Relaxed structures: Ag

Films of Ag with (111) faces were cut to different thicknesses. Each has the bulk's composition, and bare surfaces. The in-plane lattice was held at the bulk's, and all atoms relaxed.

The (111) surface of Ag (Fm-3m), 16.8 Å film, relaxed in PBE (VASP):
7
Lattice="2.9326 0 0 -1.4663 2.5397 0 0 0 27.3623" pbc="T T F"
Ag 0 1.693 6.533
Ag 1.466 0.847 8.919
Ag 0 0 11.292
Ag 0 1.693 13.681
Ag 1.466 0.847 16.07
Ag 0 0 18.443
Ag 0 1.693 20.829

The (111) surface of Ag (Fm-3m), 21.5 Å film, relaxed in PBE (VASP):
9
Lattice="2.9326 0 0 -1.4663 2.5397 0 0 0 32.1498" pbc="T T F"
Ag 0 1.693 6.567
Ag 1.466 0.847 8.943
Ag 0 0 11.311
Ag 0 1.693 13.692
Ag 1.466 0.847 16.075
Ag 0 0 18.458
Ag 0 1.693 20.839
Ag 1.466 0.847 23.207
Ag 0 0 25.583
